Relaxed structures: MgHfCuZn

In MgHfCuZn, a fraction x of the Zn atoms was replaced by In. Every composition used one cell of 12 atoms with 3 of these sites, and the atoms and the lattice relaxed.

MgHfCuZn (Imm2), relaxed in PBEsol (our DFT code):
{"group": "Imm2", "cell": {"a": 4.486, "b": 4.49, "c": 6.378}, "sites": [["Cu", "2b", 0, 0.5, 0.7499], ["Hf", "2a", 0, 0, 0.5], ["Mg", "2a", 0, 0, 0], ["Zn", "2b", 0, 0.5, 0.2501]]}

MgHfCuZn (Imm2), relaxed in BEEF-vdW (VASP):
{"group": "Imm2", "cell": {"a": 4.564, "b": 4.568, "c": 6.494}, "sites": [["Cu", "2b", 0, 0.5, 0.75], ["Hf", "2a", 0, 0, 0.5], ["Mg", "2a", 0, 0, 0], ["Zn", "2b", 0, 0.5, 0.25]]}

MgHfCuZn (Imm2), relaxed in r2SCAN (our DFT code):
{"group": "Imm2", "cell": {"a": 4.51, "b": 4.515, "c": 6.406}, "sites": [["Cu", "2b", 0, 0.5, 0.7499], ["Hf", "2a", 0, 0, 0.5], ["Mg", "2a", 0, 0, 0], ["Zn", "2b", 0, 0.5, 0.2501]]}

MgHfCuZn (Imm2), relaxed in HSE06 (our DFT code):
{"group": "Imm2", "cell": {"a": 4.545, "b": 4.551, "c": 6.458}, "sites": [["Cu", "2b", 0, 0.5, 0.7498], ["Hf", "2a", 0, 0, 0.5], ["Mg", "2a", 0, 0, 0], ["Zn", "2b", 0, 0.5, 0.2502]]}

Mg3Hf3Cu3Zn2In (Imm2), relaxed in BEEF-vdW (VASP):
{"group": "Imm2", "cell": {"a": 4.625, "b": 13.887, "c": 6.619}, "sites": [["Cu", "2a", 0, 0, 0.7441], ["Cu", "4d", 0, 0.3374, 0.7534], ["Hf", "2b", 0, 0.5, 0.481], ["Hf", "4d", 0, 0.1733, 0.5093], ["In", "2a", 0, 0, 0.253], ["Mg", "2b", 0, 0.5, 0.0117], ["Mg", "4d", 0, 0.1696, 0.9944], ["Zn", "4d", 0, 0.3323, 0.248]]}

Mg3Hf3Cu3Zn2In (Imm2), relaxed in r2SCAN (our DFT code):
{"group": "Imm2", "cell": {"a": 4.568, "b": 13.714, "c": 6.539}, "sites": [["Cu", "2b", 0, 0.5, 0.2575], ["Cu", "4d", 0, 0.1627, 0.2455], ["Hf", "2a", 0, 0, 0.5191], ["Hf", "4d", 0, 0.326, 0.4906], ["In", "2b", 0, 0.5, 0.7458], ["Mg", "2a", 0, 0, 0.9892], ["Mg", "4d", 0, 0.3308, 0.0052], ["Zn", "4d", 0, 0.1673, 0.7529]]}

Mg3Hf3Cu3Zn2In (Imm2), relaxed in HSE06 (our DFT code):
{"group": "Imm2", "cell": {"a": 4.601, "b": 13.822, "c": 6.58}, "sites": [["Cu", "2b", 0, 0.5, 0.2569], ["Cu", "4d", 0, 0.163, 0.2463], ["Hf", "2a", 0, 0, 0.5188], ["Hf", "4d", 0, 0.3267, 0.4907], ["In", "2b", 0, 0.5, 0.7469], ["Mg", "2a", 0, 0, 0.9897], ["Mg", "4d", 0, 0.3307, 0.0048], ["Zn", "4d", 0, 0.1675, 0.752]]}

Mg3Hf3Cu3ZnIn2 (Imm2), relaxed in BEEF-vdW (VASP):
{"group": "Imm2", "cell": {"a": 4.705, "b": 14.108, "c": 6.69}, "sites": [["Cu", "2b", 0, 0.5, 0.2418], ["Cu", "4d", 0, 0.1721, 0.2537], ["Hf", "2a", 0, 0, 0.4798], ["Hf", "4d", 0, 0.3426, 0.5108], ["In", "4d", 0, 0.1669, 0.7473], ["Mg", "2a", 0, 0, 0.0106], ["Mg", "4d", 0, 0.3376, 0.9936], ["Zn", "2b", 0, 0.5, 0.7569]]}

Mg3Hf3Cu3ZnIn2 (Imm2), relaxed in r2SCAN (our DFT code):
{"group": "Imm2", "cell": {"a": 4.65, "b": 13.939, "c": 6.608}, "sites": [["Cu", "2b", 0, 0.5, 0.2388], ["Cu", "4d", 0, 0.1725, 0.255], ["Hf", "2a", 0, 0, 0.4792], ["Hf", "4d", 0, 0.3438, 0.511], ["In", "4d", 0, 0.1676, 0.7463], ["Mg", "2a", 0, 0, 0.0092], ["Mg", "4d", 0, 0.337, 0.9943], ["Zn", "2b", 0, 0.5, 0.7597]]}

MgHfCuIn (Imm2), relaxed in PBEsol (our DFT code):
{"group": "Imm2", "cell": {"a": 4.695, "b": 4.697, "c": 6.656}, "sites": [["Cu", "2b", 0, 0.5, 0.75], ["Hf", "2a", 0, 0, 0.5], ["In", "2b", 0, 0.5, 0.25], ["Mg", "2a", 0, 0, 0]]}

MgHfCuIn (Imm2), relaxed in BEEF-vdW (VASP):
{"group": "Imm2", "cell": {"a": 4.779, "b": 4.781, "c": 6.777}, "sites": [["Cu", "2b", 0, 0.5, 0.75], ["Hf", "2a", 0, 0, 0.5], ["In", "2b", 0, 0.5, 0.25], ["Mg", "2a", 0, 0, 0]]}

MgHfCuIn (Imm2), relaxed in r2SCAN (our DFT code):
{"group": "Imm2", "cell": {"a": 4.723, "b": 4.728, "c": 6.694}, "sites": [["Cu", "2b", 0, 0.5, 0.75], ["Hf", "2a", 0, 0, 0.5], ["In", "2b", 0, 0.5, 0.25], ["Mg", "2a", 0, 0, 0.0001]]}

MgHfCuIn (Imm2), relaxed in HSE06 (our DFT code):
{"group": "Imm2", "cell": {"a": 4.747, "b": 4.752, "c": 6.732}, "sites": [["Cu", "2b", 0, 0.5, 0.75], ["Hf", "2a", 0, 0, 0.5], ["In", "2b", 0, 0.5, 0.25], ["Mg", "2a", 0, 0, 0.0001]]}
